Relaxed structures: CaAuAl

Films of CaAuAl with (100) faces were cut to different thicknesses. Each has the bulk's composition, and bare surfaces. Indices refer to the conventional cell of the ordered crystal (P4/nmm). The in-plane lattice was held at the bulk's, and all atoms relaxed.

The (100) surface of CaAuAl (P4/nmm), 6.4 Å film, relaxed in r2SCAN:
9
Lattice="4.3074 0 0 0 7.1393 0 0 0 17.2879" pbc="T T F"
Ca 2.154 2.487 6.499
Al 0 7.031 6.588
Au 2.154 5.649 6.676
Al 2.154 0.154 8.644
Au 0 1.585 8.644
Ca 0 4.621 8.644
Au 2.154 5.649 10.612
Al 0 7.031 10.7
Ca 2.154 2.487 10.789

The (100) surface of CaAuAl (P4/nmm), 6.4 Å film, relaxed in PBEsol:
9
Lattice="4.2751 0 0 0 7.1185 0 0 0 17.2879" pbc="T T F"
Ca 2.138 2.493 6.527
Al 0 7.01 6.572
Au 2.138 5.62 6.677
Al 2.138 0.138 8.644
Au 0 1.586 8.644
Ca 0 4.617 8.644
Au 2.138 5.62 10.611
Al 0 7.01 10.716
Ca 2.138 2.493 10.761

The (100) surface of CaAuAl (P4/nmm), 6.4 Å film, relaxed in r2SCAN+SOC:
9
Lattice="4.3102 0 0 0 7.0913 0 0 0 17.2879" pbc="T T F"
Ca 2.155 2.476 6.503
Al 0 6.975 6.561
Au 2.155 5.634 6.667
Al 2.155 0.145 8.644
Au 0 1.544 8.644
Ca 0 4.588 8.644
Au 2.155 5.634 10.621
Al 0 6.975 10.727
Ca 2.155 2.476 10.785

The (100) surface of CaAuAl (P4/nmm), 10.7 Å film, relaxed in r2SCAN:
15
Lattice="4.3074 0 0 0 7.1393 0 0 0 21.5759" pbc="T T F"
Al 0 7.021 6.412
Ca 2.154 2.487 6.494
Au 2.154 5.691 6.609
Au 0 1.489 8.519
Al 2.154 0.029 8.71
Ca 0 4.658 8.682
Al 0 0.082 10.788
Ca 2.154 2.5 10.788
Au 2.154 5.64 10.788
Al 2.154 0.029 12.866
Ca 0 4.658 12.894
Au 0 1.489 13.057
Au 2.154 5.691 14.967
Ca 2.154 2.487 15.081
Al 0 7.021 15.164

The (100) surface of CaAuAl (P4/nmm), 10.7 Å film, relaxed in PBEsol:
15
Lattice="4.2751 0 0 0 7.1185 0 0 0 21.5759" pbc="T T F"
Al 0 7.005 6.441
Ca 2.138 2.492 6.537
Au 2.138 5.651 6.646
Au 0 1.5 8.535
Al 2.138 0.032 8.723
Ca 0 4.64 8.697
Al 0 0.08 10.788
Ca 2.138 2.496 10.788
Au 2.138 5.609 10.788
Al 2.138 0.032 12.853
Ca 0 4.64 12.879
Au 0 1.5 13.04
Au 2.138 5.651 14.93
Ca 2.138 2.492 15.039
Al 0 7.005 15.135

The (100) surface of CaAuAl (P4/nmm), 10.7 Å film, relaxed in r2SCAN+SOC:
15
Lattice="4.3102 0 0 0 7.0913 0 0 0 21.5759" pbc="T T F"
Al 0 6.962 6.428
Ca 2.155 2.474 6.51
Au 2.155 5.662 6.615
Au 0 1.47 8.531
Al 2.155 0.032 8.707
Ca 0 4.624 8.685
Al 0 0.069 10.788
Ca 2.155 2.489 10.788
Au 2.155 5.621 10.788
Al 2.155 0.032 12.869
Ca 0 4.624 12.891
Au 0 1.47 13.045
Au 2.155 5.662 14.961
Ca 2.155 2.474 15.066
Al 0 6.962 15.148

The (100) surface of CaAuAl (P4/nmm), 15.0 Å film, relaxed in r2SCAN:
21
Lattice="4.3074 0 0 0 7.1393 0 0 0 25.8638" pbc="T T F"
Ca 2.154 2.486 6.539
Al 0 6.949 6.503
Au 2.154 5.639 6.683
Au 0 1.509 8.52
Al 2.154 0.058 8.731
Ca 0 4.633 8.721
Al 0 0.047 10.752
Ca 2.154 2.504 10.814
Au 2.154 5.664 10.832
Al 2.154 0.071 12.932
Au 0 1.499 12.932
Ca 0 4.699 12.932
Ca 2.154 2.504 15.05
Au 2.154 5.664 15.032
Al 0 0.047 15.111
Al 2.154 0.058 17.133
Ca 0 4.633 17.143
Au 0 1.509 17.344
Au 2.154 5.639 19.181
Ca 2.154 2.486 19.325
Al 0 6.949 19.361

The (100) surface of CaAuAl (P4/nmm), 15.0 Å film, relaxed in PBEsol:
21
Lattice="4.2751 0 0 0 7.1185 0 0 0 25.8638" pbc="T T F"
Al 0 6.928 6.547
Ca 2.138 2.484 6.594
Au 2.138 5.593 6.733
Au 0 1.518 8.555
Al 2.138 0.057 8.757
Ca 0 4.618 8.754
Al 0 0.05 10.776
Ca 2.138 2.506 10.824
Au 2.138 5.638 10.851
Al 2.138 0.078 12.932
Au 0 1.521 12.932
Ca 0 4.68 12.932
Ca 2.138 2.506 15.039
Au 2.138 5.638 15.013
Al 0 0.05 15.088
Al 2.138 0.057 17.106
Ca 0 4.618 17.11
Au 0 1.518 17.309
Au 2.138 5.593 19.131
Ca 2.138 2.484 19.27
Al 0 6.928 19.317

The (100) surface of CaAuAl (P4/nmm), 15.0 Å film, relaxed in r2SCAN+SOC:
21
Lattice="4.3102 0 0 0 7.0913 0 0 0 25.8638" pbc="T T F"
Ca 2.155 2.471 6.536
Al 0 6.895 6.489
Au 2.155 5.614 6.679
Au 0 1.481 8.517
Al 2.155 0.053 8.726
Ca 0 4.599 8.72
Al 0 0.051 10.756
Ca 2.155 2.492 10.815
Au 2.155 5.642 10.825
Al 2.155 0.066 12.932
Au 0 1.484 12.932
Ca 0 4.666 12.932
Ca 2.155 2.492 15.049
Au 2.155 5.642 15.039
Al 0 0.051 15.108
Al 2.155 0.053 17.138
Ca 0 4.599 17.144
Au 0 1.481 17.347
Au 2.155 5.614 19.185
Ca 2.155 2.471 19.328
Al 0 6.895 19.374

The (100) surface of CaAuAl (P4/nmm), 19.3 Å film, relaxed in r2SCAN:
27
Lattice="4.3074 0 0 0 7.1393 0 0 0 30.1517" pbc="T T F"
Al 0 6.993 6.404
Ca 2.154 2.479 6.472
Au 2.154 5.665 6.605
Au 0 1.485 8.468
Al 2.154 0.018 8.69
Ca 0 4.642 8.66
Al 0 0.037 10.719
Ca 2.154 2.5 10.776
Au 2.154 5.66 10.806
Al 2.154 0.025 12.921
Au 0 1.48 12.895
Ca 0 4.678 12.923
Al 0 0.041 15.076
Ca 2.154 2.492 15.076
Au 2.154 5.674 15.076
Al 2.154 0.025 17.231
Ca 0 4.678 17.229
Au 0 1.48 17.257
Au 2.154 5.66 19.345
Al 0 0.037 19.433
Ca 2.154 2.5 19.375
Al 2.154 0.018 21.461
Ca 0 4.642 21.491
Au 0 1.485 21.683
Au 2.154 5.665 23.547
Ca 2.154 2.479 23.679
Al 0 6.993 23.748

The (100) surface of CaAuAl (P4/nmm), 19.3 Å film, relaxed in PBEsol:
27
Lattice="4.2751 0 0 0 7.1185 0 0 0 30.1517" pbc="T T F"
Ca 2.138 2.479 6.541
Al 0 6.976 6.457
Au 2.138 5.625 6.666
Au 0 1.493 8.517
Al 2.138 0.018 8.733
Ca 0 4.625 8.705
Al 0 0.036 10.754
Ca 2.138 2.498 10.803
Au 2.138 5.628 10.838
Al 2.138 0.026 12.937
Au 0 1.495 12.912
Ca 0 4.659 12.941
Al 0 0.041 15.076
Ca 2.138 2.494 15.076
Au 2.138 5.645 15.076
Al 2.138 0.026 17.214
Au 0 1.495 17.24
Ca 0 4.659 17.211
Ca 2.138 2.498 19.349
Au 2.138 5.628 19.314
Al 0 0.036 19.398
Al 2.138 0.018 21.418
Ca 0 4.625 21.446
Au 0 1.493 21.634
Au 2.138 5.625 23.485
Ca 2.138 2.479 23.611
Al 0 6.976 23.694

The (100) surface of CaAuAl (P4/nmm), 19.3 Å film, relaxed in r2SCAN+SOC:
27
Lattice="4.3102 0 0 0 7.0913 0 0 0 30.1517" pbc="T T F"
Al 0 6.923 6.428
Ca 2.155 2.462 6.493
Au 2.155 5.629 6.625
Au 0 1.462 8.486
Al 2.155 0.023 8.699
Ca 0 4.602 8.678
Al 0 0.036 10.732
Ca 2.155 2.487 10.788
Au 2.155 5.637 10.813
Al 2.155 0.034 12.928
Au 0 1.469 12.902
Ca 0 4.646 12.928
Al 0 0.037 15.076
Ca 2.155 2.487 15.076
Au 2.155 5.653 15.076
Al 2.155 0.034 17.224
Au 0 1.469 17.25
Ca 0 4.646 17.223
Au 2.155 5.637 19.339
Al 0 0.036 19.42
Ca 2.155 2.487 19.364
Al 2.155 0.023 21.453
Ca 0 4.602 21.474
Au 0 1.462 21.665
Au 2.155 5.629 23.527
Ca 2.155 2.462 23.659
Al 0 6.923 23.724
